Relaxed structures: Ni3Fe

Biaxial strain was applied to Ni3Fe in the (110) plane. Positive strain is tensile. The atoms and the rest of the lattice relaxed, so that the only stress is the imposed one.

Ni3Fe (Pm-3m), +0.8% biaxial strain in the (110) plane, spin-polarized, relaxed in PBEsol (VASP):
{"group": "Cmmm", "cell": {"a": 4.904, "b": 4.97, "c": 3.514}, "sites": [["Fe", "2a", 0, 0, 0], ["Ni", "2b", 0, 0.5, 0], ["Ni", "4f", 0.25, 0.25, 0.5]]}

Ni3Fe (Pm-3m), +1.6% biaxial strain in the (110) plane, spin-polarized, relaxed in PBEsol (VASP):
{"group": "Cmmm", "cell": {"a": 4.881, "b": 5.01, "c": 3.542}, "sites": [["Fe", "2a", 0, 0, 0], ["Ni", "2b", 0, 0.5, 0], ["Ni", "4f", 0.25, 0.25, 0.5]]}

Ni3Fe (Pm-3m), +2.4% biaxial strain in the (110) plane, spin-polarized, relaxed in PBEsol (VASP):
{"group": "Cmmm", "cell": {"a": 4.859, "b": 5.049, "c": 3.57}, "sites": [["Fe", "2a", 0, 0, 0], ["Ni", "2b", 0, 0.5, 0], ["Ni", "4f", 0.25, 0.25, 0.5]]}

Ni3Fe (Pm-3m), +2.4% biaxial strain in the (110) plane, other dimensions held, spin-polarized, relaxed in PBEsol (VASP):
{"group": "Cmmm", "cell": {"a": 4.931, "b": 5.049, "c": 3.57}, "sites": [["Fe", "2a", 0, 0, 0], ["Ni", "2b", 0, 0.5, 0], ["Ni", "4f", 0.25, 0.25, 0.5]]}
